Relaxed structures: ZnSe

In ZnSe, one Zn atom in 18 (site 1 of 3) was replaced by Li, Al or In. All runs used one cell of 36 atoms, in which the atoms and the lattice relaxed.

Li substituting for Zn (site 1 of 3) in ZnSe (P63mc), 1 in 18, relaxed in PBEsol (GPAW):
{"group": "P31m", "cell": {"a": 6.891, "c": 19.546}, "sites": [["Li", "1a", 0, 0, 0.8345], ["Se", "1a", 0, 0, 0.2912], ["Se", "1a", 0, 0, 0.9605], ["Se", "2b", "1/3", "2/3", 0.2921], ["Se", "2b", "1/3", "2/3", 0.9572], ["Se", "3c", 0, 0.3313, 0.6248], ["Se", "3c", 0, 0.3347, 0.1255], ["Se", "3c", 0, 0.664, 0.7912], ["Se", "3c", 0, 0.6664, 0.4581], ["Zn", "1a", 0, 0, 0.1659], ["Zn", "2b", "1/3", "2/3", 0.1673], ["Zn", "2b", "1/3", "2/3", 0.8302], ["Zn", "3c", 0, 0.3316, 0.9994], ["Zn", "3c", 0, 0.3329, 0.5005], ["Zn", "3c", 0, 0.6637, 0.6684], ["Zn", "3c", 0, 0.6673, 0.3335]]}

Al substituting for Zn (site 1 of 3) in ZnSe (P63mc), 1 in 18, relaxed in PBEsol (GPAW):
{"group": "P31m", "cell": {"a": 6.957, "c": 19.435}, "sites": [["Al", "1a", 0, 0, 0.1662], ["Se", "1a", 0, 0, 0.0419], ["Se", "1a", 0, 0, 0.7077], ["Se", "2b", "1/3", "2/3", 0.0405], ["Se", "2b", "1/3", "2/3", 0.7081], ["Se", "3c", 0, 0.3301, 0.2079], ["Se", "3c", 0, 0.3331, 0.5413], ["Se", "3c", 0, 0.6649, 0.3741], ["Se", "3c", 0, 0.6676, 0.8742], ["Zn", "1a", 0, 0, 0.8329], ["Zn", "2b", "1/3", "2/3", 0.1647], ["Zn", "2b", "1/3", "2/3", 0.8336], ["Zn", "3c", 0, 0.3309, 0.3372], ["Zn", "3c", 0, 0.3336, 0.6671], ["Zn", "3c", 0, 0.6628, 0.9993], ["Zn", "3c", 0, 0.6662, 0.5015]]}

In substituting for Zn (site 1 of 3) in ZnSe (P63mc), 1 in 18, relaxed in PBEsol (GPAW):
{"group": "P31m", "cell": {"a": 6.954, "c": 19.683}, "sites": [["In", "1a", 0, 0, 0.1671], ["Se", "1a", 0, 0, 0.0307], ["Se", "1a", 0, 0, 0.7083], ["Se", "2b", "1/3", "2/3", 0.0407], ["Se", "2b", "1/3", "2/3", 0.7069], ["Se", "3c", 0, 0.3341, 0.5428], ["Se", "3c", 0, 0.3618, 0.2129], ["Se", "3c", 0, 0.6643, 0.872], ["Se", "3c", 0, 0.6703, 0.3774], ["Zn", "1a", 0, 0, 0.8328], ["Zn", "2b", "1/3", "2/3", 0.1646], ["Zn", "2b", "1/3", "2/3", 0.8304], ["Zn", "3c", 0, 0.3326, 0.6671], ["Zn", "3c", 0, 0.3378, 0.3378], ["Zn", "3c", 0, 0.6606, 0.9961], ["Zn", "3c", 0, 0.668, 0.5024]]}
